Relaxed structures: In4AlPSb4

One point defect at a time was put into In4AlPSb4: P-on-In antisite (site 2 of 4); Sb vacancy (site 3 of 4). The perfect cell has 30 atoms. Its lattice was held, and the atoms relaxed.

A neutral P-on-In antisite (site 2 of 4) in In4AlPSb4 (R3m), 30-atom cell, relaxed in r2SCAN:
30
Lattice="0 7.7799 0 6.7376 3.8899 0 2.2459 -1.2966 -18.3296" pbc="T T T"
Sb 2.251 1.273 -17.526
Sb 4.515 5.194 -17.526
Sb 6.785 9.049 -17.548
In 2.206 1.285 -14.686
In 4.482 5.227 -14.686
In 6.736 9.077 -14.709
Sb 2.249 3.888 -13.658
Sb 6.687 3.878 -13.619
Sb 4.477 7.83 -13.619
In 2.19 3.922 -10.826
In 6.636 3.913 -10.768
In 4.421 7.857 -10.768
Sb 2.179 6.518 -9.821
Sb 6.674 6.524 -9.821
Sb 4.382 2.657 -9.556
In 2.271 6.44 -6.999
In 6.787 6.483 -6.999
P 4.34 2.681 -6.916
P 2.306 1.371 -6.368
P 4.458 5.097 -6.368
P 6.851 9.011 -6.318
Al 2.322 1.31 -3.977
Al 4.519 5.114 -3.977
Al 6.817 9.03 -3.98
Sb 6.804 3.862 -3.157
Sb 4.549 7.737 -3.157
Sb 2.295 3.862 -3.043
In 6.773 3.883 -0.299
In 4.516 7.753 -0.299
In 2.274 3.874 -0.202

A neutral P-on-In antisite (site 2 of 4) in In4AlPSb4 (R3m), 30-atom cell, relaxed in PBEsol:
30
Lattice="0 7.7403 0 6.7033 3.8702 0 2.2346 -1.2902 -18.2296" pbc="T T T"
Sb 6.719 9.021 -17.452
Sb 2.227 1.282 -17.431
Sb 4.472 5.171 -17.431
In 2.212 1.277 -14.607
In 4.469 5.186 -14.607
In 6.721 9.02 -14.625
Sb 2.259 3.856 -13.557
Sb 6.672 3.85 -13.55
Sb 4.47 7.778 -13.55
In 2.251 3.861 -10.728
In 6.662 3.856 -10.718
In 4.46 7.783 -10.718
Sb 2.226 6.456 -9.764
Sb 6.694 6.454 -9.764
Sb 4.45 2.591 -9.482
In 2.237 6.445 -6.951
In 6.709 6.45 -6.951
P 4.437 2.599 -6.847
P 2.272 1.32 -6.341
P 4.461 5.113 -6.341
P 6.696 9.035 -6.332
Al 2.262 1.304 -3.964
Al 4.471 5.129 -3.964
Al 6.704 9.03 -3.965
Sb 2.233 3.871 -3.082
Sb 6.724 3.871 -3.12
Sb 4.479 7.723 -3.12
In 6.714 3.873 -0.284
In 4.472 7.73 -0.284
In 2.233 3.871 -0.241

A neutral Sb vacancy (site 3 of 4) in In4AlPSb4 (R3m), 30-atom cell, relaxed in r2SCAN:
29
Lattice="0 7.7799 0 6.7376 3.8899 0 2.2459 -1.2966 -18.3296" pbc="T T T"
Sb 2.246 1.295 -17.452
Sb 4.493 5.188 -17.452
Sb 6.736 9.077 -17.453
In 2.25 1.843 -14.596
In 4.021 4.91 -14.596
In 7.203 8.808 -14.596
Sb 6.74 3.894 -13.893
Sb 4.49 7.776 -13.893
In 6.738 3.891 -11.09
In 4.491 7.779 -11.09
In 2.246 3.89 -10.43
Sb 4.584 2.54 -9.885
Sb 6.645 6.431 -9.884
Sb 2.245 6.589 -9.884
In 4.505 2.586 -7.004
In 2.245 6.497 -7.004
In 6.725 6.477 -7.004
P 2.246 1.306 -6.29
P 4.484 5.182 -6.29
P 6.745 9.072 -6.281
Al 2.246 1.298 -3.905
Al 4.491 5.186 -3.905
Al 6.739 9.076 -3.892
Sb 2.253 3.886 -3.055
Sb 6.738 3.898 -3.057
Sb 4.485 7.776 -3.057
In 2.218 3.906 -0.194
In 4.52 7.796 -0.196
In 6.738 11.638 -0.196

A neutral Sb vacancy (site 3 of 4) in In4AlPSb4 (R3m), 30-atom cell, relaxed in PBEsol:
29
Lattice="0 7.7403 0 6.7033 3.8702 0 2.2346 -1.2902 -18.2296" pbc="T T T"
Sb 2.235 1.28 -17.322
Sb 4.478 5.165 -17.322
Sb 6.693 9.036 -17.322
In 2.247 1.87 -14.48
In 3.973 4.859 -14.48
In 7.196 8.746 -14.478
Sb 6.712 3.876 -13.844
Sb 4.468 7.729 -13.844
In 6.705 3.872 -11.048
In 4.469 7.738 -11.048
In 2.23 3.872 -10.432
Sb 4.564 2.525 -9.848
Sb 6.61 6.397 -9.841
Sb 2.234 6.558 -9.841
In 4.477 2.576 -6.979
In 6.695 6.448 -6.974
In 2.232 6.459 -6.974
P 2.234 1.298 -6.268
P 4.462 5.157 -6.268
P 6.708 9.028 -6.258
Al 2.234 1.291 -3.885
Al 4.468 5.16 -3.885
Al 6.702 9.031 -3.872
Sb 2.241 3.867 -3.033
Sb 6.703 3.879 -3.033
Sb 4.461 7.736 -3.033
In 2.195 3.893 -0.187
In 4.507 7.763 -0.186
In 6.703 11.566 -0.186
